Relaxed structures: Ge4SSe2Te

In a sheet of Ge4SSe2Te, one Se atom in 8 (site 1 of 2) was replaced by P, Br or Sb. All runs used one cell of 32 atoms, in which the atoms and the in-plane lattice relaxed.

A sheet of Ge4SSe2Te, relaxed in PBEsol:
32
Lattice="-7.9221 8.2375 0 -7.9221 -8.2375 0 0 0 15.7937" pbc="T T F"
Te -11.883 -1.9 6.351
Te -7.922 -1.9 6.351
Te -3.961 -1.9 6.351
Te -7.922 6.337 6.351
Se -7.922 -6.062 6.607
Se -11.883 2.176 6.607
Se -7.922 2.176 6.607
Se -3.961 2.176 6.607
Ge -9.903 -3.877 6.661
Ge -5.942 -3.877 6.661
Ge -9.903 4.36 6.661
Ge -5.942 4.36 6.661
Ge -13.864 0.415 6.791
Ge -9.903 0.415 6.791
Ge -5.942 0.415 6.791
Ge -1.981 0.415 6.791
S -9.903 -4.011 9.012
S -5.942 -4.011 9.012
Ge -11.883 -1.653 9.047
Ge -7.922 -1.653 9.047
Ge -3.961 -1.653 9.047
S -9.903 4.227 9.012
S -5.942 4.227 9.012
Ge -7.922 6.585 9.047
Ge -7.922 -5.634 9.066
Ge -11.883 2.604 9.066
Ge -7.922 2.604 9.066
Ge -3.961 2.604 9.066
Se -13.864 0.107 9.256
Se -9.903 0.107 9.256
Se -5.942 0.107 9.256
Se -1.981 0.107 9.256

P substituting for Se (site 1 of 2) in a sheet of Ge4SSe2Te, 1 in 8, spin-polarized, relaxed in PBEsol:
32
Lattice="-7.7544 8.2704 0 -7.7544 -8.2704 0 0 0 15.7937" pbc="T T F"
Te -11.649 -1.912 6.333
Te -7.754 -1.895 6.335
Te -3.86 -1.912 6.333
Te -7.754 6.354 6.338
P -7.754 -5.988 6.583
Se -7.754 2.149 6.596
Se -11.67 2.195 6.574
Se -3.838 2.195 6.574
Ge -9.64 -3.939 6.701
Ge -5.869 -3.939 6.701
Ge -9.701 4.381 6.663
Ge -5.807 4.381 6.663
Ge -9.718 0.389 6.793
Ge -5.791 0.389 6.793
Ge -13.715 0.57 6.797
Ge -1.793 0.57 6.797
Ge -7.754 -5.716 9.002
S -9.702 -4.005 9.048
S -5.806 -4.005 9.048
Ge -11.672 -1.684 9.044
Ge -7.754 -1.675 9.045
Ge -3.837 -1.684 9.044
S -9.705 4.211 9.016
S -5.804 4.211 9.016
Ge -11.651 2.593 9.063
Ge -7.754 2.553 9.06
Ge -3.858 2.593 9.063
Ge -7.754 6.617 9.071
Se -13.604 0.114 9.272
Se -9.718 0.102 9.263
Se -5.791 0.102 9.263
Se -1.904 0.114 9.272

P substituting for Se (site 1 of 2) in a sheet of Ge4SSe2Te, 1 in 8, spin-polarized, relaxed in r2SCAN (doubtful: it relaxed to a cell whose proportions differ from the given one's by over 8%):
32
Lattice="-7.6373 9.0346 0 -7.6373 -9.0346 0 0 0 15.7937" pbc="T T F"
Te -11.454 -2.216 6.425
Te -3.82 -2.216 6.425
Te -7.637 6.912 6.399
Te -7.637 -2.255 6.464
Ge -9.52 4.931 6.502
Ge -5.754 4.931 6.502
Ge -9.531 -4.211 6.627
Ge -5.743 -4.211 6.627
P -7.637 -6.664 6.707
Ge -9.571 0.517 6.73
Ge -5.703 0.517 6.73
Se -7.637 2.21 6.704
Se -11.471 2.273 6.672
Se -3.804 2.273 6.672
Ge -13.503 0.702 6.758
Ge -1.772 0.702 6.758
S -9.524 4.524 8.846
S -5.751 4.524 8.846
S -9.579 -4.529 8.956
S -5.695 -4.529 8.956
Ge -7.637 -6.176 9.079
Ge -11.495 -1.709 9.145
Ge -3.779 -1.709 9.145
Ge -11.434 2.948 9.121
Ge -3.841 2.948 9.121
Ge -7.637 2.952 9.121
Ge -7.637 -1.725 9.166
Se -9.559 0.007 9.183
Se -5.715 0.007 9.183
Se -13.375 0.055 9.222
Se -1.899 0.055 9.222
Ge -7.637 7.37 9.151

Br substituting for Se (site 1 of 2) in a sheet of Ge4SSe2Te, 1 in 8, relaxed in PBEsol:
32
Lattice="-7.7612 8.4355 0 -7.7612 -8.4355 0 0 0 15.7937" pbc="T T F"
Br -7.761 -5.668 5.606
Te -7.761 -1.834 6.246
Ge -9.842 -3.725 6.381
Ge -5.681 -3.725 6.381
Te -11.833 -1.711 6.429
Te -3.689 -1.711 6.429
Te -7.761 6.365 6.63
Se -11.761 2.119 6.71
Se -3.761 2.119 6.71
Se -7.761 2.25 6.681
Ge -9.745 4.45 6.73
Ge -5.777 4.45 6.73
Ge -9.738 0.46 6.843
Ge -5.784 0.46 6.843
Ge -13.721 0.423 7.203
Ge -1.802 0.423 7.203
Ge -7.761 -5.982 8.128
S -9.541 -4.169 8.667
S -5.981 -4.169 8.667
Ge -7.761 -1.672 8.993
Ge -11.572 -1.79 9.136
Ge -3.951 -1.79 9.136
Ge -7.761 2.635 9.128
Ge -11.803 2.696 9.124
Ge -3.72 2.696 9.124
S -9.83 4.246 9.069
S -5.692 4.246 9.069
Se -9.693 0.109 9.298
Se -5.829 0.109 9.298
Ge -7.761 6.58 9.352
Se -13.525 -0.149 9.61
Se -1.997 -0.149 9.61

Sb substituting for Se (site 1 of 2) in a sheet of Ge4SSe2Te, 1 in 8, relaxed in PBEsol:
32
Lattice="-7.8869 8.2476 0 -7.8869 -8.2476 0 0 0 15.7937" pbc="T T F"
Sb -7.887 -6.008 6.154
Te -11.852 -1.878 6.34
Te -3.922 -1.878 6.34
Te -7.887 -1.88 6.383
Te -7.887 6.32 6.381
Se -11.826 2.172 6.626
Se -7.887 2.185 6.633
Se -3.948 2.172 6.626
Ge -9.819 -3.866 6.708
Ge -5.955 -3.866 6.708
Ge -9.851 4.366 6.678
Ge -5.923 4.366 6.678
Ge -13.734 0.412 6.783
Ge -9.857 0.422 6.817
Ge -5.917 0.422 6.817
Ge -2.04 0.412 6.783
Ge -7.887 -5.696 8.928
S -9.832 -4.033 9.042
S -5.942 -4.033 9.042
S -9.879 4.231 9.031
S -5.895 4.231 9.031
Ge -11.837 -1.672 9.07
Ge -7.887 -1.653 9.086
Ge -3.937 -1.672 9.07
Ge -11.849 2.599 9.09
Ge -7.887 2.607 9.094
Ge -3.925 2.599 9.09
Ge -7.887 6.594 9.073
Se -13.803 0.103 9.251
Se -9.867 0.112 9.282
Se -5.907 0.112 9.282
Se -1.971 0.103 9.251

Sb substituting for Se (site 1 of 2) in a sheet of Ge4SSe2Te, 1 in 8, relaxed in r2SCAN (doubtful: it relaxed to a cell whose proportions differ from the given one's by over 8%):
32
Lattice="-7.7058 9.0642 0 -7.7058 -9.0642 0 0 0 15.7937" pbc="T T F"
Sb -7.706 -6.648 6.237
Te -11.557 -2.165 6.428
Te -3.854 -2.165 6.428
Te -7.706 -2.284 6.53
Ge -9.618 4.982 6.484
Ge -5.794 4.982 6.484
Te -7.706 6.936 6.457
Ge -9.627 -4.201 6.667
Ge -5.784 -4.201 6.667
Ge -13.408 0.558 6.73
Ge -2.004 0.558 6.73
Se -11.502 2.234 6.718
Se -3.909 2.234 6.718
Ge -9.599 0.523 6.767
Ge -5.812 0.523 6.767
Se -7.706 2.243 6.76
S -9.626 4.562 8.835
S -5.785 4.562 8.835
Ge -7.706 -6.196 8.973
S -9.673 -4.577 8.977
S -5.739 -4.577 8.977
Ge -11.506 2.96 9.148
Ge -7.706 3.024 9.149
Ge -3.905 2.96 9.148
Ge -11.587 -1.703 9.156
Ge -7.706 -1.739 9.229
Ge -3.825 -1.703 9.156
Se -9.626 -0.01 9.222
Se -5.785 -0.01 9.222
Se -13.485 0.076 9.2
Se -1.927 0.076 9.2
Ge -7.706 7.421 9.171
